Relaxed structures from a DFT study of Rh on Zr's site in ZrO2 (P42/nmc)

They can include metastable forms and reference structures, such as a clean host or a free molecule. Learned potentials proposed many of the starting structures, and made any amorphous part.

A periodic cell (O40RhZr19, charge +3, atomic moments summing to 1.8 μB), relaxed in r2SCAN:
60
Lattice="3.6008 7.2017 -5.2272 3.6008 7.2017 5.2272 7.2017 -3.6008 -5.2272" pbc="T T T"
O 9.976 2.772 -8.103
O 8.062 4.407 -7.622
Zr 6.25 4.442 -6.662
Zr 9.836 4.472 -6.43
O 6.261 6.169 -5.563
O 9.882 2.585 -5.466
O 6.362 2.776 -5.461
O 13.486 9.954 -5.472
O 9.846 6.36 -5.437
O 8.023 0.879 -4.996
O 8.221 4.485 -5.003
O 11.881 8.016 -5.014
O 8.006 8.102 -4.906
Zr 4.482 6.181 -4.05
Zr 8.169 9.987 -4.06
Zr 8.083 -0.931 -3.964
Zr 8.129 2.685 -3.985
Zr 8.163 6.285 -3.962
Zr 4.609 2.617 -3.894
Zr 11.676 6.277 -3.87
Zr 11.72 9.883 -3.895
O 2.748 2.671 -2.988
O 6.277 6.505 -2.997
O 6.376 9.619 -3.018
O 9.864 9.778 -2.873
O 6.328 -1.038 -2.804
O 6.387 2.702 -2.808
O 9.871 2.657 -2.806
O 9.915 6.395 -2.804
O 4.602 4.526 -2.483
O 8.041 11.626 -2.484
O 8.149 0.748 -2.418
O 8.11 4.598 -2.422
O 11.78 8.151 -2.393
O 4.543 0.869 -2.297
O 8.073 7.96 -2.216
O 4.566 8.181 -2.24
Rh 6.32 8.084 -1.688
Zr 2.79 4.519 -1.442
Zr 6.362 0.837 -1.337
Zr 2.72 0.881 -1.255
Zr 6.363 4.41 -1.331
Zr 9.888 4.53 -1.345
Zr 6.287 11.777 -1.323
Zr 10.011 8.089 -1.199
O 6.32 9.464 -0.459
O 6.291 6.702 -0.45
O 2.78 2.792 -0.335
O 6.362 2.62 -0.25
O 10.009 6.2 -0.208
O 4.741 4.601 0.144
O 7.9 11.562 0.15
O 7.96 4.558 0.211
O 1.049 0.855 0.316
O 4.149 8.108 0.392
O 8.488 8.054 0.394
Zr 4.446 6.342 1.319
Zr 8.171 6.285 1.358
O 6.296 6.292 2.242
O 4.505 8.103 2.924

A periodic cell (O40RhZr19, charge +5, atomic moments summing to 1.8 μB), relaxed in r2SCAN:
60
Lattice="3.6008 7.2017 -5.2272 3.6008 7.2017 5.2272 7.2017 -3.6008 -5.2272" pbc="T T T"
O 9.949 2.799 -8.132
O 8.009 4.41 -7.709
Zr 6.245 4.411 -6.618
Zr 9.744 4.433 -6.613
O 10.123 2.698 -5.482
O 6.278 6.151 -5.533
O 13.449 9.969 -5.49
O 6.335 2.739 -5.448
O 10.119 6.171 -5.436
O 8.132 0.903 -5.091
O 8.205 4.443 -5.107
O 11.849 8.107 -5.101
O 8.11 7.978 -5.029
Zr 4.48 6.194 -4.071
Zr 8.127 -0.93 -4.019
Zr 8.137 2.668 -3.975
Zr 8.118 6.192 -3.974
Zr 8.158 9.819 -4.046
Zr 11.692 9.946 -3.977
Zr 4.579 2.624 -3.917
Zr 11.677 6.549 -3.833
O 2.744 2.65 -2.944
O 6.3 6.426 -2.933
O 6.355 9.731 -2.932
O 9.867 9.723 -2.876
O 6.32 -1.079 -2.836
O 9.879 2.549 -2.825
O 6.365 2.699 -2.845
O 9.831 6.5 -2.792
O 8.1 0.751 -2.488
O 4.561 4.516 -2.525
O 8.116 4.506 -2.507
O 8.095 11.608 -2.528
O 4.596 0.84 -2.377
O 11.8 8.156 -2.441
O 7.977 8.077 -2.345
O 4.575 8.16 -2.29
Rh 6.281 8.111 -1.596
Zr 6.315 4.319 -1.418
Zr 2.805 4.497 -1.401
Zr 6.264 11.743 -1.39
Zr 6.4 0.744 -1.32
Zr 2.814 0.837 -1.287
Zr 9.752 4.54 -1.266
Zr 9.982 8.1 -1.227
O 5.988 6.75 -0.402
O 6.07 9.524 -0.414
O 6.383 2.575 -0.279
O 2.79 2.711 -0.312
O 9.979 6.251 -0.19
O 4.703 4.416 0.075
O 7.927 4.625 0.114
O 7.883 11.562 0.103
O 1.02 0.853 0.211
O 8.294 8.074 0.252
Zr 4.47 6.02 1.318
Zr 8.173 6.355 1.337
O 4.272 8.092 1.494
O 6.293 6.343 2.263
O 4.442 8.13 2.961

A periodic cell (O96RhZr47, charge +5, atomic moments summing to 1.8 μB), relaxed in r2SCAN:
144
Lattice="0 -7.2017 10.4544 7.2017 -10.8025 0 7.2017 10.8025 0" pbc="T T T"
O 4.508 -6.346 0.243
O 8.114 -6.3 0.226
O 4.51 -2.747 0.237
O 8.087 -2.705 0.165
O 11.693 -2.705 0.223
O 8.066 0.874 0.232
O 11.726 0.887 0.225
O 4.5 4.517 0.202
O 8.092 4.466 0.244
O 8.113 8.069 0.231
O 4.497 0.886 0.287
O 0.942 0.881 0.358
Zr 8.099 -4.5 1.232
Zr 4.523 2.74 1.237
Zr 8.09 -8.065 1.301
Zr 4.527 -4.563 1.311
Zr 11.727 -4.504 1.282
Zr 0.895 -0.964 1.308
Zr 4.493 -0.946 1.282
Zr 8.077 -0.914 1.266
Zr 11.708 -0.902 1.288
Zr 8.08 2.655 1.286
Zr 11.692 2.667 1.291
Zr 8.087 6.256 1.28
O 9.894 -4.536 2.322
O 9.887 -0.929 2.31
O 9.889 2.698 2.342
O 9.96 -8.253 2.376
O 6.29 -8.21 2.365
O 6.338 -4.566 2.355
O 2.687 -4.505 2.374
O 2.713 -0.814 2.442
O 6.268 -0.826 2.371
O 13.518 -0.8 2.365
O 6.263 2.585 2.369
O 6.309 6.317 2.354
O 8.13 -6.402 2.832
O 0.912 -2.67 2.828
O 4.51 -2.731 2.812
O 8.077 -2.685 2.806
O 11.733 -2.674 2.847
O 11.641 0.877 2.839
O 4.508 4.481 2.803
O 4.52 -6.334 2.866
O 4.426 0.851 2.906
O 8.107 0.883 2.863
O 8.073 4.457 2.856
O 8.2 -9.851 3.046
Zr 9.895 -2.642 3.849
Rh 2.729 0.944 3.764
Zr 6.172 -9.911 3.903
Zr 2.69 -6.408 3.886
Zr 6.318 -6.303 3.918
Zr 9.917 -6.195 3.867
Zr 2.714 -2.896 3.858
Zr 6.306 -2.692 3.868
Zr 13.512 -2.728 3.915
Zr 9.864 0.884 3.89
Zr 6.288 4.465 3.891
Zr 6.35 0.889 3.982
O 9.592 -8.361 4.848
O 2.851 -4.644 4.937
O 10.066 -4.41 4.895
O 2.339 -0.47 4.897
O 6.598 -11.658 4.962
O 6.613 -8.175 4.962
O 13.443 -4.576 4.953
O 6.204 -4.436 4.951
O 6.28 -0.941 4.996
O 9.944 -0.884 4.967
O 9.937 2.642 4.996
O 6.291 2.707 4.999
O 11.509 -6.421 5.443
O 8.202 -6.144 5.405
O 1.035 -2.858 5.405
O 8.143 -2.688 5.423
O 4.244 -2.585 5.437
O 4.47 0.899 5.422
O 4.645 -9.909 5.454
O 4.682 -6.398 5.502
O 11.879 -2.635 5.484
O 8.054 0.882 5.461
O 8.139 4.455 5.474
Zr 4.499 -4.508 6.497
Zr 11.712 -4.508 6.486
Zr 8.14 -0.918 6.529
Zr 8.048 -12.002 6.587
Zr 4.499 -8.121 6.585
Zr 11.791 -8.126 6.574
Zr 8.064 -7.814 6.582
Zr 0.914 -4.616 6.572
Zr 8.102 -4.401 6.556
Zr 4.594 -0.895 6.567
Zr 11.706 -0.902 6.56
Zr 8.142 2.678 6.552
O 8.023 -9.906 6.686
O 9.919 -11.718 7.471
O 9.924 -8.09 7.511
O 9.907 -4.545 7.538
O 6.275 -11.758 7.635
O 2.72 -8.094 7.614
O 6.284 -8.057 7.637
O 2.706 -4.468 7.568
O 6.316 -4.495 7.564
O 13.522 -4.511 7.568
O 6.354 -0.906 7.601
O 9.925 -0.918 7.582
O 6.349 2.684 7.608
O 4.542 -2.697 8.049
O 8.096 -13.514 8.078
O 4.483 -9.913 8.082
O 8.09 -9.913 8.148
O 0.924 -6.304 8.132
O 4.477 -6.253 8.113
O 8.096 -6.294 8.077
O 11.753 -6.312 8.068
O 11.686 -2.769 8.08
O 8.127 -2.708 8.069
O 4.562 0.888 8.062
O 8.14 0.885 8.077
Zr 6.268 -13.54 9.146
Zr 9.95 -6.304 9.103
Zr 2.744 -2.726 9.108
Zr 6.324 -2.717 9.133
Zr 2.695 -9.944 9.168
Zr 6.185 -9.929 9.217
Zr 10.03 -9.896 9.152
Zr 2.713 -6.321 9.206
Zr 6.271 -6.315 9.16
Zr 13.519 -6.315 9.173
Zr 9.918 -2.738 9.152
Zr 6.37 0.886 9.155
O 9.914 -11.7 10.126
O 6.348 -15.323 10.21
O 6.271 -11.734 10.221
O 2.719 -8.146 10.243
O 6.249 -8.124 10.221
O 9.924 -8.104 10.153
O 13.538 -8.127 10.214
O 2.714 -4.487 10.206
O 6.279 -4.501 10.198
O 9.897 -4.538 10.183
O 6.313 -0.912 10.201
O 9.911 -0.942 10.204

A periodic cell (O40RhZr19, charge +5, atomic moments summing to 1.9 μB), relaxed in r2SCAN:
60
Lattice="3.6008 7.2017 -5.2272 3.6008 7.2017 5.2272 7.2017 -3.6008 -5.2272" pbc="T T T"
O 9.855 2.789 -7.998
O 7.984 4.393 -7.649
Zr 6.282 4.333 -6.568
Zr 9.807 4.467 -6.612
O 6.18 6.232 -5.591
O 10.172 2.75 -5.39
O 13.409 9.968 -5.397
O 6.346 2.728 -5.319
O 10.097 6.213 -5.333
O 8.227 4.446 -5.089
O 8.121 7.991 -5.061
O 8.156 0.919 -5.01
O 11.771 8.17 -5.026
O 6.317 6.122 -4.12
Zr 4.243 6.279 -4.009
Zr 8.081 9.806 -3.966
Zr 8.17 2.695 -3.904
Zr 8.44 6.191 -3.941
Zr 11.623 9.953 -3.893
Zr 8.136 -0.959 -3.835
Zr 4.673 2.747 -3.813
Zr 11.794 6.582 -3.766
O 6.28 -1.062 -2.766
O 2.828 2.726 -2.762
O 9.882 2.58 -2.743
O 6.419 2.761 -2.721
O 10.018 6.446 -2.654
O 9.774 9.689 -2.737
O 6.415 9.832 -2.702
O 8.086 0.769 -2.413
O 4.639 0.922 -2.449
O 4.627 4.69 -2.415
O 8.098 4.668 -2.409
O 7.811 7.608 -2.382
O 11.808 8.197 -2.354
O 8.137 11.675 -2.433
O 4.696 7.989 -2.306
Zr 6.405 0.802 -1.257
Zr 2.892 0.99 -1.329
Zr 2.817 4.564 -1.254
Rh 6.392 8.2 -1.305
Zr 6.266 11.704 -1.329
Zr 6.339 4.409 -1.232
Zr 9.993 8.1 -1.193
Zr 9.784 4.606 -1.141
O 6.208 6.496 -0.289
O 5.728 9.601 -0.273
O 6.339 2.633 -0.157
O 2.749 2.704 -0.152
O 9.838 6.375 -0.076
O 8.033 8.277 0.126
O 0.82 0.926 0.25
O 4.616 4.387 0.19
O 7.992 4.587 0.235
O 7.813 11.562 0.191
Zr 8.045 6.452 1.274
Zr 4.515 6.056 1.398
O 4.36 8.121 1.582
O 6.325 6.389 2.432
O 4.482 8.119 3.059

A periodic cell (O96RhZr47, charge +5, atomic moments summing to 1.9 μB), relaxed in r2SCAN:
144
Lattice="0 -7.2017 10.4544 7.2017 -10.8025 0 7.2017 10.8025 0" pbc="T T T"
O 4.53 -2.762 0.232
O 8.087 -2.719 0.214
O 8.064 8.087 0.221
O 4.463 -6.315 0.288
O 8.124 -6.325 0.29
O 11.679 -2.69 0.261
O 0.865 0.913 0.311
O 4.537 0.908 0.304
O 8.053 0.879 0.292
O 11.693 0.898 0.27
O 4.487 4.543 0.252
O 8.094 4.486 0.289
O 2.692 -0.944 1.164
Zr 4.5 2.775 1.248
Zr 4.481 -4.549 1.346
Zr 8.075 -4.517 1.316
Zr 0.619 -0.921 1.304
Zr 4.764 -0.947 1.277
Zr 8.144 -0.931 1.275
Zr 11.625 -0.885 1.312
Zr 11.708 2.685 1.349
Zr 8.11 6.278 1.278
Zr 8.154 -8.098 1.384
Zr 11.736 -4.476 1.377
Zr 8.066 2.663 1.357
O 6.338 -8.238 2.392
O 9.884 -4.588 2.388
O 2.666 -4.5 2.432
O 6.264 -4.466 2.395
O 6.422 -0.867 2.441
O 9.875 -0.893 2.393
O 6.163 2.508 2.431
O 9.889 2.746 2.379
O 6.388 6.467 2.392
O 10.029 -8.14 2.511
O 13.369 -0.845 2.472
O 4.526 -6.343 2.907
O 8.08 -6.35 2.883
O 8.106 -2.745 2.862
O 11.685 -2.73 2.893
O 4.432 -2.552 2.863
O 1.002 -2.422 2.881
O 11.641 0.944 2.888
O 8.107 0.977 2.926
O 8.03 4.422 2.892
O 4.563 4.586 2.855
O 8.277 -10.026 2.986
O 4.265 0.363 2.972
Zr 6.214 -9.887 3.92
Zr 2.679 -6.394 3.926
Zr 9.906 -6.21 3.902
Zr 6.295 -2.683 3.919
Zr 9.887 -2.658 3.917
Zr 13.526 -2.698 3.949
Zr 6.299 -6.295 3.988
Zr 2.709 -2.842 3.993
Zr 6.299 0.905 3.982
Zr 9.865 0.891 3.951
Rh 2.776 0.996 3.97
Zr 6.29 4.459 3.971
O 9.332 -8.336 4.928
O 2.561 -0.72 4.919
O 6.594 -11.625 5.019
O 6.521 -8.15 5.025
O 2.796 -4.617 5.005
O 13.413 -4.582 5.001
O 6.185 -4.452 4.991
O 10.006 -4.398 4.989
O 6.179 -0.896 5.015
O 9.922 -0.895 5.019
O 9.905 2.651 5.048
O 6.294 2.714 5.064
O 0.951 -2.877 5.438
O 4.388 1.032 5.416
O 4.612 -9.912 5.484
O 4.602 -6.386 5.539
O 11.466 -6.417 5.478
O 8.155 -6.13 5.462
O 4.313 -2.652 5.522
O 8.046 -2.663 5.461
O 11.89 -2.629 5.51
O 8.024 0.878 5.493
O 8.129 4.455 5.507
Zr 11.694 -4.491 6.523
Zr 4.468 -0.843 6.505
Zr 8.077 -11.995 6.596
Zr 4.491 -8.127 6.606
Zr 8.043 -7.805 6.643
Zr 0.885 -4.623 6.6
Zr 4.502 -4.51 6.553
Zr 8.098 -4.386 6.585
Zr 8.068 -0.9 6.572
Zr 11.713 -0.892 6.578
Zr 8.125 2.67 6.584
O 8.081 -9.901 6.731
Zr 11.773 -8.077 6.665
O 9.903 -11.739 7.615
O 9.906 -8.05 7.591
O 2.677 -4.519 7.637
O 6.317 -4.498 7.611
O 9.89 -4.511 7.608
O 13.504 -4.526 7.615
O 6.258 -0.889 7.603
O 9.902 -0.89 7.612
O 6.292 -11.734 7.666
O 2.708 -8.119 7.684
O 6.253 -8.058 7.686
O 6.342 2.697 7.678
O 8.088 -13.52 8.105
O 4.478 -9.942 8.095
O 0.906 -6.302 8.138
O 8.086 -6.275 8.135
O 11.731 -6.288 8.111
O 4.481 -6.231 8.141
O 4.498 -2.749 8.111
O 8.1 -2.669 8.106
O 11.678 -2.749 8.114
O 4.52 0.917 8.078
O 8.099 0.857 8.085
O 8.095 -9.892 8.197
Zr 2.673 -10.045 9.119
Zr 6.264 -13.531 9.18
Zr 6.186 -9.977 9.227
Zr 10.016 -9.91 9.209
Zr 6.269 -6.276 9.203
Zr 9.93 -6.295 9.15
Zr 13.514 -6.263 9.208
Zr 2.704 -6.173 9.154
Zr 9.893 -2.769 9.192
Zr 2.722 -2.652 9.171
Zr 6.283 -2.696 9.151
Zr 6.331 0.863 9.172
O 2.709 -8.119 10.149
O 6.277 -15.292 10.248
O 9.911 -11.685 10.231
O 9.903 -8.102 10.223
O 6.293 -4.467 10.244
O 9.867 -4.534 10.237
O 6.28 -0.911 10.232
O 9.887 -0.939 10.242
O 6.296 -11.755 10.26
O 6.294 -8.134 10.252
O 13.476 -8.113 10.274
O 2.714 -4.471 10.283

A periodic cell (O40RhZr19, charge +5, atomic moments summing to 1.8 μB), relaxed in r2SCAN:
60
Lattice="3.6008 7.2017 -5.2272 3.6008 7.2017 5.2272 7.2017 -3.6008 -5.2272" pbc="T T T"
O 10 2.8 -8.015
O 8.051 4.447 -7.588
Zr 6.246 4.454 -6.54
Zr 9.836 4.533 -6.5
O 6.232 2.741 -5.367
O 9.974 2.719 -5.4
O 6.251 6.238 -5.404
O 9.983 6.277 -5.353
O 13.477 10.037 -5.398
O 8.011 0.954 -5.062
O 4.314 4.472 -5.017
O 8.156 4.507 -5.014
O 11.921 8.037 -4.995
O 8.104 8.072 -5.027
Zr 7.842 -0.837 -3.977
Zr 4.537 6.338 -3.971
Zr 8.392 9.919 -4.017
Zr 8.126 2.726 -3.941
Zr 8.104 6.321 -3.912
Zr 11.791 9.902 -3.903
Zr 4.598 2.721 -3.83
Zr 11.646 6.331 -3.82
O 2.728 2.649 -2.949
O 6.386 2.663 -2.759
O 9.893 2.666 -2.785
O 9.855 6.476 -2.754
O 9.968 9.796 -2.761
O 6.224 -1.017 -2.745
O 6.304 6.361 -2.705
O 4.57 4.484 -2.451
O 8.158 0.7 -2.419
O 4.549 0.863 -2.409
O 8.136 4.545 -2.421
O 11.786 8.131 -2.392
O 4.71 8.206 -2.389
O 7.899 8.205 -2.402
O 8.061 11.56 -2.448
Zr 2.694 0.786 -1.376
Zr 2.785 4.661 -1.407
Zr 6.347 0.809 -1.298
Zr 6.365 4.413 -1.329
Zr 9.882 4.584 -1.289
Rh 6.303 7.976 -1.276
Zr 9.948 8.177 -1.281
Zr 6.307 11.904 -1.294
O 6.305 9.747 -0.994
O 2.758 2.754 -0.414
O 6.353 6.339 -0.266
O 6.412 2.597 -0.178
O 9.812 6.359 -0.136
O 0.926 0.956 0.214
O 4.692 4.538 0.163
O 7.99 4.53 0.248
O 4.739 8.111 0.199
O 7.897 8.141 0.175
O 2.722 2.844 1.062
Zr 4.459 6.289 1.304
Zr 8.036 6.317 1.33
O 6.242 6.309 2.418
O 4.431 8.14 2.82

A periodic cell (O40RhZr19, charge +4, atomic moments summing to 2.8 μB), relaxed in r2SCAN:
60
Lattice="3.6008 7.2017 -5.2272 3.6008 7.2017 5.2272 7.2017 -3.6008 -5.2272" pbc="T T T"
O 9.853 2.821 -8.035
O 9.991 6.075 -8.02
O 8.009 4.453 -7.633
Zr 6.217 4.366 -6.616
Zr 9.792 4.436 -6.564
O 6.262 6.278 -5.594
O 13.446 9.936 -5.473
O 6.213 2.662 -5.445
O 10.066 2.718 -5.439
O 10.017 6.2 -5.384
O 8.1 0.965 -5.075
O 4.388 4.487 -5.096
O 8.171 4.452 -5.083
O 11.785 8.062 -5.014
O 8.137 8.049 -4.942
O 6.3 6.208 -4.115
Zr 8.115 -0.804 -3.983
Zr 4.565 2.77 -3.965
Zr 8.379 6.233 -3.976
Zr 4.231 6.289 -4.043
Zr 8 9.892 -3.971
Zr 8.09 2.707 -3.916
Zr 11.795 6.321 -3.885
Zr 11.622 9.86 -3.941
O 6.259 10.166 -3.003
O 2.805 2.713 -2.88
O 9.862 2.733 -2.838
O 6.304 2.8 -2.847
O 9.994 6.435 -2.774
O 9.791 9.767 -2.826
O 4.58 4.694 -2.455
O 8 0.949 -2.438
O 8.073 4.697 -2.418
O 11.792 8.149 -2.399
O 8.104 11.737 -2.45
O 4.608 0.819 -2.348
O 4.892 7.902 -2.17
O 7.801 7.957 -2.201
Zr 2.754 0.987 -1.422
Zr 6.246 11.725 -1.427
Zr 6.332 0.809 -1.251
Zr 6.327 4.323 -1.3
Zr 2.812 4.561 -1.322
Zr 9.887 4.579 -1.25
Zr 10.008 8.104 -1.341
Rh 6.33 8.035 -0.973
O 6.344 6.232 -0.459
O 6.3 9.88 -0.416
O 2.728 2.721 -0.318
O 6.362 2.603 -0.217
O 9.787 6.397 -0.178
O 4.591 4.457 0.188
O 8.053 4.479 0.236
O 0.805 0.957 0.312
O 4.848 8.077 0.395
O 7.806 8.095 0.386
Zr 4.476 6.242 1.348
Zr 8.142 6.237 1.374
O 6.3 6.331 2.364
O 4.485 8.169 2.912

A periodic cell (O96RhZr47, charge +4, atomic moments summing to 2.8 μB), relaxed in r2SCAN:
144
Lattice="0 -7.2017 10.4544 7.2017 -10.8025 0 7.2017 10.8025 0" pbc="T T T"
O 8.106 -6.233 0.216
O 4.524 -2.701 0.196
O 4.51 4.557 0.22
O 8.088 8.09 0.202
O 4.498 -6.296 0.27
O 8.075 -2.665 0.257
O 11.749 -2.665 0.259
O 0.895 0.949 0.316
O 4.512 0.947 0.306
O 8.09 0.909 0.263
O 11.74 0.91 0.267
O 8.126 4.503 0.268
Zr 0.648 -0.916 1.229
O 2.708 -0.924 1.153
Zr 4.769 -0.91 1.232
Zr 8.151 -7.99 1.25
Zr 4.499 -4.491 1.25
Zr 8.061 -4.45 1.319
Zr 11.755 -4.457 1.311
Zr 8.159 -0.887 1.285
Zr 11.66 -0.886 1.285
Zr 8.067 2.698 1.332
Zr 11.754 2.702 1.333
Zr 4.464 2.803 1.257
Zr 8.117 6.302 1.258
O 9.907 -7.751 2.226
O 9.91 -4.475 2.325
O 6.224 -4.323 2.347
O 9.909 2.743 2.349
O 6.424 -8.259 2.378
O 2.711 -4.513 2.385
O 6.387 -0.775 2.413
O 9.909 -0.85 2.369
O 13.435 -0.768 2.413
O 6.2 2.555 2.373
O 6.392 6.465 2.354
O 8.024 -6.164 2.847
O 1.002 -2.462 2.838
O 4.413 -2.459 2.835
O 4.57 -6.374 2.886
O 8.102 -2.663 2.877
O 11.721 -2.662 2.876
O 8.128 0.986 2.896
O 11.683 0.984 2.897
O 8.055 4.433 2.886
O 4.59 4.638 2.852
O 8.47 -10.064 3.037
O 4.177 0.754 3.027
Zr 9.909 -6.199 3.812
Zr 6.261 -9.893 3.924
Zr 2.712 -6.415 3.883
Zr 2.709 -2.914 3.936
Zr 6.272 -2.697 3.919
Zr 9.911 -2.663 3.895
Zr 13.549 -2.698 3.917
Zr 6.339 0.913 3.924
Zr 9.902 0.902 3.929
Zr 6.326 -6.329 3.983
Zr 6.298 4.482 3.977
Rh 2.717 0.858 4.263
O 2.728 -0.969 4.732
O 9.912 -8.104 4.764
O 6.476 -11.672 4.984
O 6.475 -8.144 5
O 2.713 -4.656 4.985
O 6.302 -4.509 4.961
O 13.527 -4.505 4.967
O 9.907 -4.407 4.96
O 6.146 -0.865 4.984
O 9.913 -0.881 4.995
O 6.15 2.665 4.994
O 9.913 2.659 5.032
O 4.616 -9.906 5.459
O 4.585 -6.38 5.508
O 8.193 -6.28 5.479
O 11.63 -6.274 5.48
O 0.986 -2.772 5.462
O 4.445 -2.776 5.46
O 8.015 -2.657 5.472
O 11.805 -2.66 5.471
O 8.011 0.898 5.461
O 8.039 4.424 5.511
O 8.422 -9.918 5.606
O 4.217 0.891 5.6
Zr 8.077 -11.788 6.545
Zr 0.893 -4.567 6.539
Zr 4.529 -4.567 6.536
Zr 8.126 -4.469 6.512
Zr 11.703 -4.469 6.518
Zr 4.545 -0.985 6.543
Zr 8.105 -0.896 6.539
Zr 11.717 -0.899 6.539
Zr 4.498 -8.134 6.594
Zr 8.091 -8.049 6.575
Zr 11.738 -8.043 6.576
Zr 8.122 2.669 6.593
O 9.912 -11.758 7.508
O 9.914 -8.086 7.545
O 6.311 -11.706 7.594
O 6.304 -8.105 7.607
O 2.712 -4.536 7.567
O 6.33 -4.519 7.58
O 9.913 -4.5 7.586
O 13.496 -4.516 7.584
O 6.313 -0.898 7.593
O 9.911 -0.861 7.579
O 6.319 2.698 7.607
O 2.711 -8.109 7.664
O 8.098 -13.509 8.068
O 4.513 -9.923 8.065
O 8.104 -9.913 8.107
O 0.908 -6.286 8.126
O 4.515 -6.287 8.123
O 8.111 -6.319 8.1
O 11.716 -6.316 8.102
O 4.527 -2.704 8.069
O 8.128 -2.685 8.09
O 11.697 -2.683 8.089
O 4.517 0.887 8.106
O 8.11 0.884 8.07
Zr 6.304 -13.485 9.134
Zr 2.713 -10.022 9.08
Zr 6.317 -9.916 9.133
Zr 9.913 -9.879 9.105
Zr 9.914 -6.287 9.136
Zr 2.714 -6.154 9.114
Zr 6.32 -2.686 9.133
Zr 2.712 -2.606 9.107
Zr 6.304 0.881 9.135
Zr 6.326 -6.243 9.158
Zr 13.502 -6.242 9.165
Zr 9.913 -2.759 9.163
O 2.7 -8.092 10.138
O 2.701 -4.43 10.15
O 6.295 -15.257 10.205
O 6.297 -11.702 10.199
O 9.918 -11.646 10.156
O 6.299 -8.086 10.208
O 9.913 -8.093 10.198
O 13.524 -8.089 10.206
O 6.328 -4.459 10.201
O 9.917 -4.521 10.209
O 6.316 -0.906 10.201
O 9.916 -0.922 10.197

A periodic cell (O40RhZr19, charge +7, atomic moments summing to 1.8 μB), relaxed in r2SCAN:
60
Lattice="3.6008 7.2017 -5.2272 3.6008 7.2017 5.2272 7.2017 -3.6008 -5.2272" pbc="T T T"
O 9.87 2.711 -8.015
O 8.013 4.539 -7.741
Zr 6.215 4.489 -6.615
Zr 9.706 4.531 -6.582
O 5.943 6.299 -5.576
O 6.276 2.787 -5.382
O 10.041 2.82 -5.407
O 13.642 10.127 -5.403
O 6.478 -0.879 -5.305
O 9.988 6.298 -5.334
O 8.072 4.584 -5.18
O 8.154 1.095 -5.107
O 8.059 8.076 -5.137
O 11.938 8.097 -5.048
Zr 8.122 2.842 -3.958
Zr 4.423 6.007 -3.983
Zr 8.188 6.322 -4.013
Zr 8.068 9.863 -3.976
Zr 8.163 -0.583 -3.901
Zr 4.62 2.628 -3.868
Zr 11.678 9.956 -3.938
Zr 11.654 6.511 -3.666
O 4.531 8.106 -3.717
O 6.367 6.5 -2.992
O 2.774 2.72 -2.877
O 6.368 2.717 -2.782
O 9.925 2.814 -2.791
O 9.856 9.851 -2.808
O 6.371 -0.951 -2.71
O 9.824 6.448 -2.726
O 6.357 9.785 -2.592
O 4.62 0.888 -2.509
O 8.153 0.952 -2.488
O 4.576 4.528 -2.52
O 8.068 4.582 -2.541
O 8.116 8.101 -2.495
O 11.722 8.141 -2.398
O 4.602 7.958 -2.317
Rh 6.48 7.912 -1.596
Zr 2.793 0.919 -1.448
Zr 9.781 4.643 -1.375
Zr 6.306 11.977 -1.363
Zr 6.37 0.831 -1.282
Zr 6.338 4.353 -1.337
Zr 2.753 4.578 -1.319
Zr 9.972 8.19 -1.226
O 6.047 6.421 -0.546
O 6.375 2.624 -0.18
O 2.575 2.678 -0.141
O 5.643 8.949 -0.136
O 8.034 8.087 0.019
O 4.544 4.439 0.106
O 7.992 4.622 0.104
O 7.756 11.443 0.078
O 4.566 8.254 0.328
Zr 4.486 6.154 1.285
Zr 8.237 6.32 1.333
O 6.302 6.45 2.194
O 4.464 4.556 2.673
O 4.476 8.343 3.082
